Tetragonal Co2NiFe from first principles

Co2NiFe was modelled from Co2NiIn (I4/mmm; itself made from Co2NiAl by substitution) by replacing In by Fe.

VASP relaxed the cell in PBEsol, with PBE PAW potentials (Fe, Co, Ni), a 500 eV cutoff, Gaussian smearing of 0.1 eV. A copy was also relaxed with the machine-learned potential PET-OMat-S.

Computing times, on virtual CPUs of a shared server
Method | k-points | One run
PBEsol (VASP) | 14×14×14 | 2.2 min on 2 CPUs
PET-OMat-S | n/a | under 1 s on 1 CPU
One run is the wall time to compute the 4-atom cell from scratch, at fixed geometry with those k-points, plus any analysis of its bands, orbitals and charges, which differs between methods.

The plasma energy is the unscreened one, from the bands' slopes on the Fermi surface, which was sampled on a fine grid of its own, and not on the k-mesh. It is not the plasmon's energy, which is shifted by transitions between bands. Among metals that have been measured, Drude fits to optical data mostly come within 10% of such values for simple and noble metals. They are up to about 40% lower for transition metals and their compounds, and lower still for strongly correlated ones. The mean over directions is a root mean square. The spins were started parallel, and another order may lie lower.

The crystal is tetragonal (I4/mmm). Its primitive cell in JSON:
{"lattice_angstrom": [[-1.7402, 1.7402, 3.4933], [1.7402, -1.7402, 3.4933], [1.7402, 1.7402, -3.4933]], "species": ["Co", "Co", "Ni", "Fe"], "fractional": [[0.75, 0.25, 0.5], [0.25, 0.75, 0.5], [0.5, 0.5, 0.0], [0.0, 0.0, 0.0]]}

Property | PBEsol | PET-OMat-S
Formation energy (eV/atom) | 0.006 | 0.002
Spin moment per atom (μB) | 1.59 | n/a
Volume per atom (Å³) | 10.58 | 11.05
Drude plasma energy (mean over directions), in eV | 6.28 | n/a

It has no band gap in PBEsol.

At 0 K, PET-OMat-S finds no imaginary vibration in a supercell of 32 atoms.